Relaxed structures: Sb4S3Te3

One point defect at a time was put into Sb4S3Te3: Sb vacancy (site 2 of 2); S-on-Sb antisite (site 2 of 2); Te vacancy (3-fold site). The perfect cell has 30 atoms. Its lattice was held, and the atoms relaxed.

Sb4S3Te3 (P-1), relaxed in LDA (VASP):
{"group": "P-1", "cell": {"a": 4.062, "b": 7.025, "c": 9.74, "alpha": 96.02, "beta": 102.04, "gamma": 90.0}, "sites": [["S", "1e", 0.5, 0.5, 0], ["S", "2i", 0.1752, 0.3877, 0.3493], ["Sb", "2i", 0.0935, 0.6705, 0.1874], ["Sb", "2i", 0.3978, 0.7879, 0.7951], ["Te", "1a", 0, 0, 0], ["Te", "2i", 0.3136, 0.1239, 0.6274]]}

A neutral Sb vacancy (site 2 of 2) in Sb4S3Te3 (P-1), 30-atom cell, relaxed in LDA (VASP):
29
Lattice="0.773 -4.062 -6.9818 9.5257 2.031 0.0273 -0.773 -8.1241 6.9818" pbc="T T T"
Sb 8.269 -2.002 -4.666
S 3.816 -4.299 -4.24
S 9.893 -4 -3.491
S 6.503 -6.219 -2.695
S 6.624 -1.867 -2.693
Sb 2.144 -4.113 -2.369
Sb 2.068 -8.211 -2.232
Sb 7.722 -8.145 -1.473
Sb 7.847 -4.129 -1.396
Sb 7.871 0.098 -1.42
Te 3.743 -2.019 -0.909
Te 3.65 -6.12 -0.833
Te 3.459 -10.174 -0.681
Te 9.509 -6.155 0.024
Te 9.466 -2.029 -0.035
Te 0.121 -12.036 0.062
Te 5.808 -8.151 0.847
Te 5.836 -4.065 0.85
Te 5.809 0.011 0.933
Sb 1.773 -6.117 1.51
Sb 1.811 -1.98 1.463
Sb 7.449 -6.142 2.306
Sb 7.417 -2.016 2.271
S 2.993 -7.928 2.682
S 2.968 -4.093 2.704
S -0.378 -6.157 3.482
S 8.908 -8.094 3.583
S 5.738 -6.085 4.229
Sb 1.402 -8.06 4.628

A neutral S-on-Sb antisite (site 2 of 2) in Sb4S3Te3 (P-1), 30-atom cell, relaxed in LDA (VASP):
30
Lattice="0.773 -4.062 -6.9818 9.5257 2.031 0.0273 -0.773 -8.1241 6.9818" pbc="T T T"
Te 1.017 -4.005 -6.845
Sb 8.192 -1.919 -4.598
S 3.944 -4.446 -4.084
S 0.52 -6.166 -3.502
S 6.493 -1.651 -2.677
S 6.524 -6.286 -2.621
Sb 1.991 -8.11 -2.302
Sb 2.142 -4.111 -2.346
Sb 7.741 -8.13 -1.436
Sb 7.781 -4.108 -1.361
Sb 7.767 0.104 -1.436
Te 3.622 -10.238 -0.866
Te 3.686 -2.008 -0.911
Te 3.617 -6.101 -0.799
Te 9.428 -6.013 0.023
Te 9.445 -2.004 -0.031
S 1.844 -10.368 0.803
Te 5.839 -8.099 0.897
Te 5.828 -3.997 0.851
Te 5.84 0.05 0.998
Sb 1.776 -6.109 1.517
Sb 1.909 -2.072 1.581
Sb 7.403 -6.057 2.343
Sb 7.497 -2.04 2.298
S 2.945 -8.027 2.641
S 3.033 -4.162 2.84
S 9.084 -4.04 3.536
S 8.985 -7.992 3.593
S 5.635 -6.014 4.329
Sb 1.271 -8.208 4.51

A neutral Te vacancy (3-fold site) in Sb4S3Te3 (P-1), 30-atom cell, relaxed in LDA (VASP):
29
Lattice="0.773 -4.062 -6.9818 9.5257 2.031 0.0273 -0.773 -8.1241 6.9818" pbc="T T T"
Te 10.277 -2.042 -6.928
Sb 8.144 -2.461 -4.715
S 3.851 -4.055 -4.269
S 0.413 -6.08 -3.445
S 9.661 -0.038 -3.426
S 6.518 -6.027 -2.675
S 6.539 -2.127 -2.732
Sb 2.065 -8.141 -2.281
Sb 2.159 -4.066 -2.197
Sb 7.906 -0.002 -1.645
Sb 7.744 -8.106 -1.474
Sb 7.704 -4.034 -1.354
Te 3.641 -10.234 -0.855
Te 3.701 -6.115 -0.815
Te 3.653 -1.943 -0.83
Te 0.019 -8.152 0.012
Te 0.018 -4.025 0.034
Te 5.894 -8.229 0.853
Te 5.835 -3.918 0.909
Sb 1.864 -10.175 1.46
Sb 1.782 -6.084 1.498
Sb 1.826 -2.003 1.491
Sb 7.402 -6.047 2.233
Sb 7.422 -1.666 2.328
S 2.992 -8.122 2.733
S 3.045 -4.093 2.743
S -0.348 -6.09 3.477
S 5.761 -6.095 4.247
Sb 1.153 -8.095 4.656
